Relaxed structures: VS2

The amount of F in VS2 was varied, by putting it in place of one S atom in cells of 27, 12 and 6 atoms. In each cell the atoms and the lattice relaxed.

VS2 (P-3m1), spin-polarized, relaxed in LDA (Quantum ESPRESSO):
{"group": "P-3m1", "cell": {"a": 3.106, "c": 5.536}, "sites": [["S", "2d", "1/3", "2/3", 0.2627], ["V", "1a", 0, 0, 0]]}

F substituting for S in VS2 (P-3m1), 5.56% F, spin-polarized, relaxed in rVV10 (our DFT code):
{"group": "R3m", "cell": {"a": 9.781, "c": 17.389}, "sites": [["F", "3a", 0, 0, 0.9349], ["S", "3a", 0, 0, 0.3013], ["S", "3a", 0, 0, 0.6315], ["S", "9b", 0.2167, 0.1083, 0.1411], ["S", "9b", 0.2192, 0.1096, 0.4753], ["S", "9b", 0.2206, 0.1103, 0.8035], ["S", "18c", 0.0016, 0.3271, 0.9767], ["V", "9b", 0.0899, 0.545, 0.2245], ["V", "9b", 0.0904, 0.5452, 0.8947], ["V", "9b", 0.0918, 0.5459, 0.5517]]}

F substituting for S in VS2 (P-3m1), 12.5% F, spin-polarized, relaxed in rVV10 (our DFT code):
{"group": "P3m1", "cell": {"a": 6.473, "c": 5.796}, "sites": [["F", "1a", 0, 0, 0.8388], ["S", "1c", "2/3", "1/3", 0.2541], ["S", "3d", 0.0012, 0.5006, 0.7359], ["S", "3d", 0.1656, 0.3312, 0.2406], ["V", "1b", "1/3", "2/3", 0.0011], ["V", "3d", 0.3577, 0.1788, 0.9922]]}

F substituting for S in VS2 (P-3m1), 25% F, spin-polarized, relaxed in rVV10 (our DFT code):
6
Lattice="3.2612 0 0 -1.6306 2.8242 0 0 0 10.9511" pbc="T T T"
V 0 0 0.18
F 0 1.883 1.277
S 1.631 0.941 3.929
V 0 0 5.389
S 0 1.883 6.839
S 1.631 0.941 9.763

F substituting for S in VS2 (P-3m1), 25% F, spin-polarized, relaxed in LDA (Quantum ESPRESSO) (doubtful):
6
Lattice="3.0408 0 0 -1.5204 2.6334 0 0 0 10.9114" pbc="T T T"
V 0 0 0.106
F 0 1.756 1.256
S 1.52 0.878 3.959
V 0 0 5.449
S 0 1.756 6.921
S 1.52 0.878 9.588
